Relaxed structures: CdSe

In CdSe, one Cd atom in 18 was replaced by Fe, Ge or W. All runs used one cell of 36 atoms, in which the atoms and the lattice relaxed.

Fe substituting for Cd in CdSe (P63mc), 1 in 18, spin-polarized, relaxed in r2SCAN:
{"group": "R3m", "cell": {"a": 12.964, "c": 21.162}, "sites": [["Cd", "3a", 0, 0, 0.4446], ["Cd", "3a", 0, 0, 0.7773], ["Cd", "9b", 0.1098, 0.2196, 0.9462], ["Cd", "9b", 0.1102, 0.2204, 0.2751], ["Cd", "9b", 0.1107, 0.5553, 0.2776], ["Cd", "18c", 0.0021, 0.3352, 0.7778], ["Fe", "3a", 0, 0, 0.1114], ["Se", "3a", 0, 0, 0.3193], ["Se", "3a", 0, 0, 0.6522], ["Se", "3a", 0, 0, 0.9941], ["Se", "9b", 0.1044, 0.2088, 0.1491], ["Se", "9b", 0.1103, 0.5551, 0.1521], ["Se", "9b", 0.1108, 0.2217, 0.8205], ["Se", "18c", 0.0006, 0.3327, 0.3187]]}

Fe substituting for Cd in CdSe (P63mc), 1 in 18, spin-polarized, relaxed in PBEsol:
{"group": "R3m", "cell": {"a": 12.846, "c": 20.998}, "sites": [["Cd", "3a", 0, 0, 0.4446], ["Cd", "3a", 0, 0, 0.7771], ["Cd", "9b", 0.1098, 0.2195, 0.9465], ["Cd", "9b", 0.11, 0.22, 0.2748], ["Cd", "9b", 0.1107, 0.5554, 0.2775], ["Cd", "18c", 0.0022, 0.3349, 0.7776], ["Fe", "3a", 0, 0, 0.1115], ["Se", "3a", 0, 0, 0.3193], ["Se", "3a", 0, 0, 0.6523], ["Se", "3a", 0, 0, 0.9959], ["Se", "9b", 0.1033, 0.2065, 0.1484], ["Se", "9b", 0.1102, 0.5551, 0.1521], ["Se", "9b", 0.1108, 0.2215, 0.8209], ["Se", "18c", 0.0007, 0.3348, 0.9853]]}

Fe substituting for Cd in CdSe (P63mc), 1 in 18, spin-polarized, relaxed in r2SCAN+rVV10:
{"group": "R3m", "cell": {"a": 12.891, "c": 21.059}, "sites": [["Cd", "3a", 0, 0, 0.4446], ["Cd", "3a", 0, 0, 0.7772], ["Cd", "9b", 0.1097, 0.2193, 0.9461], ["Cd", "9b", 0.1102, 0.2204, 0.2749], ["Cd", "9b", 0.1105, 0.5553, 0.2776], ["Cd", "18c", 0.002, 0.3353, 0.7777], ["Fe", "3a", 0, 0, 0.1114], ["Se", "3a", 0, 0, 0.3194], ["Se", "3a", 0, 0, 0.6522], ["Se", "3a", 0, 0, 0.9943], ["Se", "9b", 0.1044, 0.2087, 0.149], ["Se", "9b", 0.1103, 0.5551, 0.1522], ["Se", "9b", 0.1108, 0.2217, 0.8205], ["Se", "18c", 0.0006, 0.3325, 0.3187]]}

Ge substituting for Cd in CdSe (P63mc), 1 in 18, relaxed in r2SCAN:
{"group": "R3m", "cell": {"a": 13.033, "c": 21.303}, "sites": [["Cd", "3a", 0, 0, 0.1115], ["Cd", "3a", 0, 0, 0.4445], ["Cd", "9b", 0.1102, 0.5551, 0.2758], ["Cd", "9b", 0.1103, 0.5551, 0.6125], ["Cd", "9b", 0.1111, 0.2222, 0.2778], ["Cd", "18c", 0.0009, 0.334, 0.7775], ["Ge", "3a", 0, 0, 0.7768], ["Se", "3a", 0, 0, 0.3192], ["Se", "3a", 0, 0, 0.6483], ["Se", "3a", 0, 0, 0.9864], ["Se", "9b", 0.1091, 0.5545, 0.4874], ["Se", "9b", 0.1103, 0.5551, 0.1511], ["Se", "9b", 0.1111, 0.5556, 0.8194], ["Se", "18c", 0.0002, 0.3325, 0.6526]]}

Ge substituting for Cd in CdSe (P63mc), 1 in 18, relaxed in PBEsol:
{"group": "R3m", "cell": {"a": 12.919, "c": 21.134}, "sites": [["Cd", "3a", 0, 0, 0.4448], ["Cd", "3a", 0, 0, 0.7777], ["Cd", "9b", 0.1102, 0.5551, 0.6091], ["Cd", "9b", 0.1103, 0.5551, 0.9459], ["Cd", "9b", 0.111, 0.2221, 0.611], ["Cd", "18c", 0.0008, 0.334, 0.1108], ["Ge", "3a", 0, 0, 0.11], ["Se", "3a", 0, 0, 0.3197], ["Se", "3a", 0, 0, 0.6526], ["Se", "3a", 0, 0, 0.9819], ["Se", "9b", 0.1094, 0.5547, 0.8207], ["Se", "9b", 0.1104, 0.5552, 0.4845], ["Se", "9b", 0.1111, 0.5555, 0.1527], ["Se", "18c", 0.0001, 0.3325, 0.9859]]}

Ge substituting for Cd in CdSe (P63mc), 1 in 18, relaxed in r2SCAN+rVV10:
{"group": "R3m", "cell": {"a": 12.959, "c": 21.207}, "sites": [["Cd", "3a", 0, 0, 0.4448], ["Cd", "3a", 0, 0, 0.7778], ["Cd", "9b", 0.1102, 0.5551, 0.6089], ["Cd", "9b", 0.1102, 0.5551, 0.946], ["Cd", "9b", 0.1111, 0.2221, 0.6111], ["Cd", "18c", 0.001, 0.334, 0.1108], ["Ge", "3a", 0, 0, 0.11], ["Se", "3a", 0, 0, 0.3198], ["Se", "3a", 0, 0, 0.6526], ["Se", "3a", 0, 0, 0.9815], ["Se", "9b", 0.1093, 0.5546, 0.8209], ["Se", "9b", 0.1102, 0.5551, 0.4844], ["Se", "9b", 0.111, 0.5555, 0.1528], ["Se", "18c", 0.0002, 0.3324, 0.9859]]}

W substituting for Cd in CdSe (P63mc), 1 in 18, spin-polarized, relaxed in r2SCAN:
{"group": "R3m", "cell": {"a": 12.989, "c": 21.239}, "sites": [["Cd", "3a", 0, 0, 0.4444], ["Cd", "3a", 0, 0, 0.7763], ["Cd", "9b", 0.1101, 0.2202, 0.946], ["Cd", "9b", 0.1104, 0.2208, 0.2766], ["Cd", "9b", 0.1109, 0.5555, 0.277], ["Cd", "18c", 0.0002, 0.335, 0.4438], ["Se", "3a", 0, 0, 0.3196], ["Se", "3a", 0, 0, 0.6517], ["Se", "3a", 0, 0, 0.9965], ["Se", "9b", 0.1038, 0.2076, 0.1494], ["Se", "9b", 0.1103, 0.2207, 0.8207], ["Se", "9b", 0.1105, 0.5553, 0.1518], ["Se", "18c", 0, 0.3339, 0.9851], ["W", "3a", 0, 0, 0.1132]]}

W substituting for Cd in CdSe (P63mc), 1 in 18, spin-polarized, relaxed in PBEsol (doubtful):
{"group": "R3m", "cell": {"a": 12.905, "c": 21.089}, "sites": [["Cd", "3a", 0, 0, 0.1104], ["Cd", "3a", 0, 0, 0.4433], ["Cd", "9b", 0.1103, 0.2205, 0.6127], ["Cd", "9b", 0.1107, 0.2214, 0.9435], ["Cd", "9b", 0.1108, 0.2216, 0.277], ["Cd", "18c", 0.0023, 0.3354, 0.1101], ["Se", "3a", 0, 0, 0.3189], ["Se", "3a", 0, 0, 0.666], ["Se", "3a", 0, 0, 0.9853], ["Se", "9b", 0.1034, 0.2068, 0.8153], ["Se", "9b", 0.1105, 0.221, 0.4876], ["Se", "9b", 0.1109, 0.2219, 0.152], ["Se", "18c", 0.0006, 0.3335, 0.9849], ["W", "3a", 0, 0, 0.7814]]}

W substituting for Cd in CdSe (P63mc), 1 in 18, spin-polarized, relaxed in r2SCAN+rVV10:
{"group": "R3m", "cell": {"a": 12.918, "c": 21.141}, "sites": [["Cd", "3a", 0, 0, 0.1108], ["Cd", "3a", 0, 0, 0.4429], ["Cd", "9b", 0.1099, 0.2198, 0.6126], ["Cd", "9b", 0.1106, 0.2211, 0.9431], ["Cd", "9b", 0.1109, 0.5554, 0.9436], ["Cd", "18c", 0.0002, 0.3349, 0.1104], ["Se", "3a", 0, 0, 0.3183], ["Se", "3a", 0, 0, 0.6633], ["Se", "3a", 0, 0, 0.986], ["Se", "9b", 0.1042, 0.2083, 0.8162], ["Se", "9b", 0.1104, 0.2207, 0.4874], ["Se", "9b", 0.1106, 0.5553, 0.8186], ["Se", "18c", 0.0001, 0.3339, 0.6518], ["W", "3a", 0, 0, 0.7802]]}
